Crystal record: Sr4Pd4NiP5 (Cmcm)

The starting structure is that of Sr4Pd5P5 (Cmcm), with the Pd on one of its sites replaced by Ni.

Method
VASP relaxed the atoms and the lattice in PBE, with PBE PAW potentials (P, Ni_pv, Sr_sv, Pd), a 520 eV cutoff, Gaussian smearing of 0.1 eV and 6×3×6 k-points along the computed cell's own vectors. The spins are collinear and spin–orbit coupling is left out, so no moment has an orbital part. An atom's moment is the part within a sphere round it, so the atoms' moments needn't add up to the cell's.

Computing times, on virtual CPUs of a shared Intel Xeon server
Method | k-points | Work | Runs | Total CPU time
PBE (VASP) | 6×3×6 | 1 cell of 28 atoms, relaxed | 3 | 11 h
A total includes any relaxation, mostly from another method's geometry, and further runs for band edges, spin states, other properties or references, whose cells and meshes can differ.

The PBE formation energy is against the pure elements, each relaxed by the same method, and has no fitted corrections. In a test on known compounds, such values lay typically 0.05 eV per atom from measured enthalpies, and over 0.18 in one case of ten. It doesn't show whether the crystal is stable against other compounds.

Structure
The crystal is orthorhombic (Cmcm). Its 28-atom cell in JSON:
{"lattice_angstrom": [[4.1149, 0.0, 0.0], [0.0, 0.0, 8.7571], [2.0574, -15.6544, 0.0]], "species": ["P", "P", "P", "P", "P", "P", "P", "P", "P", "P", "Ni", "Ni", "Sr", "Sr", "Sr", "Sr", "Sr", "Sr", "Sr", "Sr", "Pd", "Pd", "Pd", "Pd", "Pd", "Pd", "Pd", "Pd"], "fractional": [[0.2659, 0.25, 0.4682], [0.0443, 0.25, 0.9114], [0.044, 0.75, 0.912], [0.9557, 0.75, 0.0886], [0.956, 0.25, 0.088], [0.6593, 0.75, 0.6814], [0.3407, 0.25, 0.3186], [0.3377, 0.75, 0.3247], [0.7341, 0.75, 0.5318], [0.6623, 0.25, 0.6753], [0.7343, 0.25, 0.5314], [0.2657, 0.75, 0.4686], [0.8049, 0.4997, 0.3903], [0.1951, 0.5003, 0.6097], [0.1951, 0.9997, 0.6097], [0.8049, 0.0003, 0.3903], [0.5803, 0.0014, 0.8395], [0.4197, 0.5014, 0.1605], [0.4197, 0.9986, 0.1605], [0.5803, 0.4986, 0.8395], [0.0, 0.5, 0.0], [0.8795, 0.25, 0.2411], [0.1205, 0.75, 0.7589], [0.1211, 0.25, 0.7577], [0.8789, 0.75, 0.2423], [0.5002, 0.25, 0.9995], [0.4998, 0.75, 0.0005], [0.0, 0.0, 0.0]]}

Spin moments in μB, in the same order of atoms:
PBE: 0.00 0.00 0.00 0.00 0.00 0.00 0.00 0.00 0.00 0.00 0.00 0.00 0.00 0.00 0.00 0.00 0.00 0.00 0.00 0.00 0.00 0.00 0.00 0.00 0.00 0.00 0.00 0.00

Results
Net spin moment of the 28-atom cell: PBE gives 0.00 μB
Formation energy: PBE gives −0.930 eV/atom
Volume: PBE gives 20.15 Å³ per atom

In PBE the state given has no atom with a moment of 0.1 μB or more, and no gap or one of under 0.1 eV. Its spins started with sizes of 1.5 μB on Ni. The crystal was first relaxed from a start with parallel spins, and one other pattern of signs was then tried at that geometry. That ended with much the same moments as the first. An order that wasn't tried may lie lower. The relaxation kept the symmetry of the atoms and their starting spins. Any distortions of under 0.02 Å were then averaged out.